CuInTe2 (Pm)

CuInTe2 was built from CuAlTe2 (Pm) by replacing Al by In.

The geometry is from rev-vdW-DF2 (VASP, 500 eV cutoff) under symmetry constraints. Single-point runs followed with the hybrid HSE06+D3(BJ) (VASP). Values from r2SCAN+D3(BJ) (GPAW) follow a separate relaxation.

Computing times, on virtual CPUs of a shared Intel Xeon server
Method | k-points | One run
rev-vdW-DF2 (VASP) | 9×9×6 | not given
r2SCAN+D3(BJ) (GPAW) | 9×9×6 | 3.1 min on 8 CPUs
TASK (VASP) | 9×9×6 | not given
HSE06+D3(BJ) (VASP) | 8×8×6 | not given
One run is the wall time to compute the 4-atom cell from scratch, at fixed geometry with those k-points, plus any analysis of its bands, orbitals and charges, which differs between methods. HSE06+D3(BJ) (VASP) takes its exact exchange from every second k-point along each axis.

Spin-orbit coupling is left out of the properties listed below, though the crystal holds Te.

data_CuInTe2
_symmetry_space_group_name_H-M 'Pm'
_symmetry_Int_Tables_number 6
_cell_length_a 4.342
_cell_length_b 4.332
_cell_length_c 6.009
_cell_angle_alpha 90
_cell_angle_beta 91.42
_cell_angle_gamma 90
loop_
_atom_site_label
_atom_site_fract_x
_atom_site_fract_y
_atom_site_fract_z
In1 0.5577 0.5 0.0024
Cu1 0.0058 0 0.9986
Te1 0.4974 0 0.2992
Te2 0.0496 0.5 0.7022

At 0 K, rev-vdW-DF2 finds no imaginary vibration at the zone centre, though rev-vdW-DF2 in the program Quantum ESPRESSO finds it unstable against strain.

Band gap (eV): rev-vdW-DF2 gives 0.03, HSE06+D3(BJ) gives 0.72, r2SCAN+D3(BJ) gives 0.52
Formation energy (eV/atom): rev-vdW-DF2 gives −0.092, r2SCAN+D3(BJ) gives −0.192
Volume per atom (Å³): rev-vdW-DF2 gives 28.24, r2SCAN+D3(BJ) gives 28.22
Harmonic-mean hole mass (m_e): r2SCAN+D3(BJ) gives 0.29
Highest TO phonon at Γ (cm⁻¹): rev-vdW-DF2 gives 186, r2SCAN+D3(BJ) gives 198

The hybrid ωB97X in the program VASP has no result, as it failed a test of convergence.

A sample of this composition has been made, with a cell that fits I-42d (quoted by Xiong et al., 2025).